Relaxed structures: ErGa

Films of ErGa with (100) faces were cut to different thicknesses. Each has the bulk's composition, and bare surfaces. The in-plane lattice was held at the bulk's, and all atoms relaxed.

ErGa (Cmcm), spin-polarized, relaxed in PBEsol:
{"group": "Cmcm", "cell": {"a": 4.28, "b": 10.805, "c": 4.082}, "sites": [["Er", "4c", 0, 0.1378, 0.75], ["Ga", "4c", 0, 0.426, 0.75]]}

ErGa (Cmcm), spin-polarized, relaxed in r2SCAN:
{"group": "Cmcm", "cell": {"a": 4.276, "b": 10.759, "c": 4.037}, "sites": [["Er", "4c", 0, 0.1378, 0.75], ["Ga", "4c", 0, 0.4247, 0.75]]}

The (100) surface of ErGa (Cmcm), 4.3 Å film, spin-polarized, relaxed in PBEsol:
8
Lattice="10.8042 0 0 0 4.0823 0 0 0 15.1403" pbc="T T F"
Er 7.287 1.021 6.333
Er 3.517 3.062 6.333
Ga 10.129 1.021 7.195
Ga 0.675 3.062 7.195
Ga 4.727 1.021 7.945
Ga 6.077 3.062 7.945
Er 1.885 1.021 8.807
Er 8.919 3.062 8.807
